Relaxed structures from a DFT study of interstitial Mg in BaTiO3 (P4mm)

They can include metastable forms and reference structures, such as a clean host or a free molecule. Learned potentials proposed many of the starting structures, and made any amorphous part.

A periodic cell (Ba12MgO36Ti12, charge +2), relaxed in r2SCAN:
61
Lattice="-3.972 -7.944 -4.1134 3.972 -7.944 4.1134 -7.944 3.972 4.1134" pbc="T T T"
Ti -6.011 -5.911 -2.185
O -1.995 -11.895 -2.032
O -3.955 -9.863 -2.021
O -5.883 -7.947 -2.001
Mg -3.967 -7.949 -2.029
O -2.05 -7.94 -1.993
O -7.922 -5.977 -2.025
O -3.969 -6.033 -1.988
O -2.006 -3.988 -2.026
Ba -3.963 -11.87 -0.028
Ba -0.046 -7.937 -0.026
Ba -7.956 -3.978 -0.033
Ba -3.974 -4.019 -0.02
O -1.972 -13.908 0.103
O -5.921 -9.899 0.126
O -9.928 -5.951 0.085
O -5.941 -2.01 0.123
O -1.973 -1.982 0.093
O -1.992 -9.923 0.174
O -5.952 -5.966 0.171
O -1.986 -5.958 0.17
Ba -3.954 -7.918 0.508
Ti -9.886 -6.017 1.914
Ti -2.04 -2.032 1.93
Ti -9.89 -1.95 1.93
Ti -1.954 -9.955 2.005
Ti -5.965 -9.933 1.955
O 1.955 -7.939 2.03
Ti -5.993 -5.915 2.005
Ti -1.941 -5.93 2.011
Ti -5.964 -1.99 1.954
O -5.937 -11.924 2.063
O -1.967 -11.943 2.123
O 0.009 -9.959 2.116
O -7.967 -5.942 2.109
O 0.021 -5.929 2.1
O -5.968 -3.96 2.132
O -1.954 -3.945 2.118
O -7.958 -1.99 2.085
O -3.948 -1.982 2.093
O -5.944 0 2.082
O -3.963 -9.946 2.159
O -5.971 -7.948 2.16
O -1.948 -7.942 2.173
O -3.96 -5.931 2.171
Ba -7.962 -7.97 4.069
Ba 0.023 -7.954 4.073
Ba -3.966 -7.942 4.122
Ba -3.975 -3.97 4.054
Ba -7.953 0.019 4.061
Ba -3.936 -0.003 4.071
O -5.987 -9.958 4.219
O -6.001 -5.968 4.202
O -1.94 -5.95 4.198
O -5.975 -1.957 4.182
Ti -6.008 -5.986 6.023
Ti -1.965 -5.995 6.025
Ti -5.995 -1.973 6.005
O -3.971 -5.987 6.141
O -3.981 -1.974 6.159
Ba -3.996 -3.994 7.75

A periodic cell (Ba26MgO78Ti26, charge +2), relaxed in r2SCAN:
131
Lattice="11.9159 3.972 0 0 11.9159 -4.1134 3.972 0 12.3402" pbc="T T T"
Ti 2.035 9.879 -2.162
Ti 9.935 9.924 -2.156
Ti 9.874 13.847 -2.17
Ti 5.971 9.942 -2.144
O 1.971 7.97 -1.994
O 5.948 7.961 -1.99
O 7.945 9.95 -2
O 11.917 9.94 -1.996
O 3.949 9.954 -1.996
O 1.92 11.921 -1.976
O 5.956 11.929 -1.992
O 9.945 11.94 -1.997
O 7.962 13.913 -2.004
O 11.916 13.968 -1.98
Ba 3.98 3.981 -0.039
Ba 7.948 3.972 -0.036
Ba 3.972 7.945 -0.014
Ba 11.915 7.939 -0.034
Ba 7.931 7.952 -0.036
Ba 3.946 11.917 -0.008
Ba 7.934 11.914 -0.015
Ba 11.914 11.942 -0.013
O 1.98 1.98 0.112
O 5.956 1.984 0.126
O 9.941 5.948 0.103
O 1.981 5.956 0.124
O 5.962 5.951 0.114
O 5.952 9.931 0.116
O 9.935 9.93 0.116
O 1.974 9.935 0.174
O 9.933 13.906 0.172
Ti 2.035 2.039 1.943
Ti 9.873 6.007 1.935
Ti 5.953 1.986 1.962
Ti 5.933 5.949 1.954
Ti 1.972 5.964 1.958
Ti 2.018 9.888 2.014
Ti 5.968 9.919 1.959
Ti 9.93 9.936 1.951
Ti 9.887 13.868 2.012
O 3.958 1.974 2.11
O 1.972 3.949 2.111
O 5.961 3.961 2.111
O 9.997 3.968 2.131
Mg 11.916 3.971 2.104
O 3.976 5.935 2.102
O 7.969 5.932 2.102
O 11.919 5.891 2.129
O 1.993 7.919 2.124
O 5.967 7.923 2.098
O 9.947 7.915 2.104
O 3.98 9.909 2.124
O 7.953 9.911 2.097
O 11.918 9.915 2.109
O 5.955 11.909 2.102
O 9.921 11.89 2.126
O 7.935 13.887 2.123
O 11.909 13.876 2.178
Ba 3.978 11.912 4.05
Ba 3.975 3.967 4.093
Ba 7.969 3.972 4.102
Ba 3.985 7.921 4.088
Ba 7.952 7.927 4.077
Ba 11.912 7.914 4.101
Ba 7.935 11.901 4.087
Ba 11.903 11.895 4.089
O 5.959 1.988 4.227
O 5.968 5.949 4.225
O 5.98 9.907 4.197
O 9.93 9.914 4.231
O 13.9 9.915 4.231
O 9.912 13.883 4.245
O 13.898 13.864 4.208
O 1.976 1.982 4.289
O 9.937 5.947 4.287
Ba 11.916 3.975 4.641
Ti 5.99 9.887 6.026
Ti 13.87 13.855 6.033
Ti 5.959 1.985 6.067
Ti 5.95 5.946 6.064
Ti 9.887 6.002 6.127
Ti 13.933 6.004 6.131
Ti 9.929 9.934 6.066
Ti 13.897 9.925 6.065
Ti 9.917 13.896 6.076
O 3.981 2 6.239
O 5.965 3.98 6.216
O 3.978 5.966 6.218
O 7.938 5.97 6.244
O 5.967 7.949 6.21
O 9.917 7.951 6.248
O 13.911 7.961 6.243
O 3.977 9.906 6.164
O 7.941 9.924 6.212
O 11.913 9.927 6.222
O 5.98 11.924 6.159
O 9.92 11.911 6.229
O 13.895 11.915 6.219
O 11.92 13.893 6.216
O 9.912 3.962 6.299
O 13.916 3.969 6.296
O 11.913 5.977 6.296
Ba 3.971 11.913 7.748
Ba 3.98 3.991 8.201
Ba 7.949 3.984 8.202
Ba 3.973 7.952 8.188
Ba 7.94 7.952 8.205
Ba 11.9 7.964 8.207
Ba 7.931 11.913 8.191
Ba 11.902 11.906 8.189
O 5.978 2.008 8.313
Ba 11.905 3.973 8.276
O 13.9 5.997 8.326
O 5.946 9.942 8.344
O 13.91 13.908 8.337
O 5.954 5.972 8.355
O 9.911 5.977 8.358
O 9.919 9.942 8.359
O 13.905 9.946 8.353
Ti 5.988 2.014 10.136
Ti 5.949 5.95 10.188
Ti 9.909 5.971 10.194
Ti 13.87 5.995 10.151
O 3.981 2.017 10.281
O 7.946 1.997 10.335
O 5.964 3.985 10.328
O 9.933 3.977 10.342
O 13.883 3.978 10.277
O 7.938 5.974 10.348
O 11.921 5.975 10.329
O 13.899 7.96 10.334

A periodic cell (Ba12MgO36Ti12, charge +2), relaxed in HSE06:
61
Lattice="-3.972 -7.944 -4.1134 3.972 -7.944 4.1134 -7.944 3.972 4.1134" pbc="T T T"
Ti -6.013 -5.912 -2.208
O -1.991 -11.892 -2.033
O -3.951 -9.868 -2.013
O -5.888 -7.947 -1.995
Mg -3.966 -7.948 -2.027
O -2.042 -7.939 -1.989
O -7.915 -5.975 -2.021
O -3.964 -6.025 -1.98
O -2.002 -3.992 -2.028
Ba -7.962 -3.975 -0.051
Ba -3.961 -11.859 -0.041
Ba -0.057 -7.933 -0.042
Ba -3.971 -4.028 -0.037
O -1.976 -13.899 0.125
O -9.921 -5.958 0.106
O -5.941 -2.012 0.147
O -1.978 -1.991 0.116
O -5.92 -9.9 0.158
O -1.989 -9.926 0.206
O -5.954 -5.962 0.205
O -1.984 -5.955 0.203
Ba -3.951 -7.914 0.53
Ti -5.97 -9.936 1.938
Ti -9.888 -6.019 1.89
Ti -5.968 -1.992 1.931
Ti -2.044 -2.033 1.907
Ti -9.892 -1.949 1.906
Ti -1.953 -9.961 1.985
O 1.961 -7.939 2.031
Ti -6.003 -5.909 1.988
Ti -1.939 -5.926 1.991
O -5.945 -11.925 2.07
O -1.965 -11.946 2.131
O 0.013 -9.958 2.122
O -7.969 -5.941 2.116
O 0.024 -5.93 2.107
O -5.967 -3.959 2.137
O -1.954 -3.94 2.127
O -7.958 -1.987 2.087
O -3.943 -1.985 2.098
O -5.944 0 2.08
O -3.959 -9.934 2.164
O -5.96 -7.948 2.161
O -1.956 -7.943 2.176
O -3.958 -5.941 2.177
Ba -7.964 -7.974 4.048
Ba -3.98 -3.971 4.028
Ba -7.956 0.023 4.045
Ba 0.027 -7.954 4.058
Ba -3.965 -7.939 4.124
Ba -3.929 -0.007 4.052
O -5.98 -9.95 4.241
O -6.007 -5.972 4.224
O -1.938 -5.953 4.221
O -5.979 -1.954 4.206
Ti -6.018 -5.989 6.001
Ti -1.963 -6.001 6.003
Ti -6.003 -1.971 5.985
O -3.965 -5.982 6.143
O -3.979 -1.983 6.166
Ba -4 -3.996 7.717

A periodic cell (Ba12MgO36Ti12, charge +1, net moment 1 μB), relaxed in HSE06:
61
Lattice="-3.972 -7.944 -4.1134 3.972 -7.944 4.1134 -7.944 3.972 4.1134" pbc="T T T"
Ti -6.007 -5.91 -2.211
O -3.942 -9.87 -2.017
Mg -3.969 -7.952 -2.013
O -2.052 -7.957 -1.999
O -5.886 -7.942 -2.017
O -7.898 -5.952 -2.015
O -3.985 -6.031 -1.973
O -2.031 -3.978 -2.032
Ba -7.878 -7.942 -0.055
Ba -3.961 -11.856 -0.037
Ba -0.069 -7.947 -0.04
Ba -7.943 -3.965 -0.04
Ba -3.981 -4.022 -0.031
O -1.976 -13.892 0.112
O -9.924 -5.952 0.081
O -5.933 -2.018 0.1
O -1.97 -1.991 0.092
O -5.913 -9.9 0.158
O -1.992 -9.928 0.23
O -5.95 -5.98 0.205
O -1.993 -5.959 0.212
Ba -3.953 -7.917 0.539
Ti -9.883 -6.016 1.874
Ti -2.048 -2.035 1.9
Ti -9.882 -1.949 1.901
Ti -1.941 -9.958 2.031
Ti -5.958 -9.934 1.955
Ti -5.989 -5.886 2.003
Ti -1.942 -5.92 2.007
Ti -5.956 -1.988 1.961
O -5.947 -11.895 2.085
O -1.949 -11.948 2.129
O 0.015 -9.945 2.123
O -7.998 -5.967 2.111
O 0.029 -5.939 2.098
O -5.979 -4.05 2.149
O -1.933 -3.955 2.119
O 1.96 -3.957 2.063
O -8.048 -1.988 2.092
O -3.873 -1.984 2.104
O -5.941 0.091 2.084
O -3.958 -9.943 2.169
O -5.962 -7.985 2.174
O -1.949 -7.94 2.182
O -3.943 -5.951 2.191
Ba -7.964 -7.965 4.044
Ba -3.958 -3.977 4.034
Ba -7.967 0.025 4.04
Ba 0.02 -7.956 4.062
Ba -3.948 -7.947 4.131
O -6.001 -9.954 4.222
O -6.013 -5.98 4.214
O -1.929 -5.931 4.218
O -5.983 -1.954 4.174
Ti -6.003 -5.996 6.001
Ti -1.949 -6.015 6.019
Ti -6.001 -1.971 5.973
O -4.001 -5.966 6.137
O -5.992 -3.956 6.131
O -4.009 -1.977 6.151
Ba -4.005 -3.987 7.724

A periodic cell (Ba12MgO36Ti12, charge +2), relaxed in DD-RSH-CAM:
61
Lattice="-3.972 -7.944 -4.1134 3.972 -7.944 4.1134 -7.944 3.972 4.1134" pbc="T T T"
Ti -6.016 -5.909 -2.216
O -1.994 -11.89 -2.039
O -3.947 -9.859 -2.023
O -5.878 -7.947 -2.005
Mg -3.965 -7.948 -2.022
O -2.05 -7.937 -1.999
O -7.913 -5.979 -2.025
O -3.962 -6.034 -1.988
O -2.007 -3.993 -2.034
Ba -7.956 -3.975 -0.056
Ba -3.966 -11.855 -0.043
Ba -0.057 -7.933 -0.041
Ba -3.975 -4.03 -0.036
O -1.979 -13.895 0.128
O -9.915 -5.962 0.106
O -1.981 -1.996 0.122
O -5.921 -9.9 0.17
O -1.989 -9.928 0.223
O -5.955 -5.962 0.222
O -1.984 -5.954 0.222
O -5.939 -2.016 0.156
Ba -3.954 -7.911 0.536
Ti -5.972 -9.936 1.94
Ti -9.886 -6.021 1.878
Ti -5.969 -1.994 1.931
Ti -2.047 -2.037 1.903
Ti -9.889 -1.945 1.891
Ti -1.952 -9.964 1.99
O 1.959 -7.941 2.032
Ti -6.007 -5.906 1.995
Ti -1.935 -5.923 2.001
O -5.942 -11.926 2.074
O -1.964 -11.95 2.128
O 0.016 -9.959 2.122
O -7.973 -5.938 2.115
O 0.027 -5.929 2.105
O -5.968 -3.958 2.141
O -1.951 -3.938 2.127
O -7.961 -1.989 2.083
O -3.941 -1.983 2.098
O -5.942 0.001 2.075
O -3.957 -9.937 2.16
O -5.964 -7.95 2.159
O -1.953 -7.943 2.174
O -3.957 -5.937 2.178
Ba -7.964 -7.969 4.042
Ba -3.977 -3.971 4.035
Ba -7.956 0.02 4.034
Ba 0.022 -7.955 4.053
Ba -3.963 -7.936 4.12
Ba -3.925 -0.008 4.053
O -5.979 -9.949 4.238
O -6.011 -5.971 4.228
O -1.933 -5.951 4.226
O -5.979 -1.954 4.212
Ti -6.025 -5.991 5.996
Ti -1.963 -6.002 5.999
Ti -6.006 -1.97 5.982
O -3.964 -5.983 6.144
O -3.98 -1.982 6.17
Ba -4.002 -4.001 7.723

A periodic cell (Ba12MgO36Ti12, charge +1, net moment 1 μB), relaxed in DD-RSH-CAM:
61
Lattice="-3.972 -7.944 -4.1134 3.972 -7.944 4.1134 -7.944 3.972 4.1134" pbc="T T T"
Ti -6.006 -5.908 -2.216
O -3.941 -9.859 -2.021
Mg -3.969 -7.951 -2.012
O -2.066 -7.952 -2.008
O -5.873 -7.943 -2.024
O -7.895 -5.952 -2.022
O -3.982 -6.04 -1.979
O -2.032 -3.983 -2.038
Ba -3.956 -11.846 -0.032
Ba -0.075 -7.947 -0.047
Ba -7.941 -3.963 -0.042
Ba -3.982 -4.03 -0.025
O -1.978 -13.888 0.12
O -9.921 -5.951 0.092
O -5.928 -2.021 0.085
O -1.964 -1.997 0.096
O -5.91 -9.899 0.177
O -5.952 -5.988 0.217
O -1.994 -5.96 0.233
O -1.989 -9.926 0.255
Ba -3.946 -7.923 0.545
Ti -9.888 -6.018 1.868
Ti -2.038 -2.042 1.893
Ti -9.892 -1.943 1.887
Ti -5.962 -9.932 1.961
Ti -5.999 -5.896 2.007
Ti -1.931 -5.922 2.016
Ti -5.957 -1.991 1.958
O -1.947 -11.956 2.131
O -5.949 -11.902 2.088
Ti -1.94 -9.961 2.05
O 0.023 -9.947 2.125
O -8.001 -5.967 2.11
O 0.031 -5.937 2.096
O -5.981 -4.064 2.149
O 1.957 -3.952 2.056
O -1.926 -3.947 2.119
O -8.064 -1.992 2.087
O -3.854 -1.982 2.1
O -5.937 0.108 2.076
O -3.959 -9.94 2.172
O -5.963 -7.981 2.172
O -1.947 -7.936 2.185
O -3.943 -5.956 2.193
Ba -7.972 -7.961 4.041
Ba -3.966 -3.976 4.028
Ba -7.965 0.02 4.019
Ba -3.907 -0.005 4.048
Ba 0.021 -7.958 4.062
Ba -3.948 -7.943 4.136
O -6.005 -9.951 4.219
O -6.018 -5.984 4.22
O -1.925 -5.924 4.215
O -5.987 -1.954 4.181
Ti -6.015 -5.989 5.997
Ti -1.949 -6.002 6.008
Ti -6.002 -1.968 5.969
O -3.993 -5.959 6.133
O -5.991 -3.959 6.131
O -4.009 -1.981 6.154
Ba -4.009 -3.988 7.725
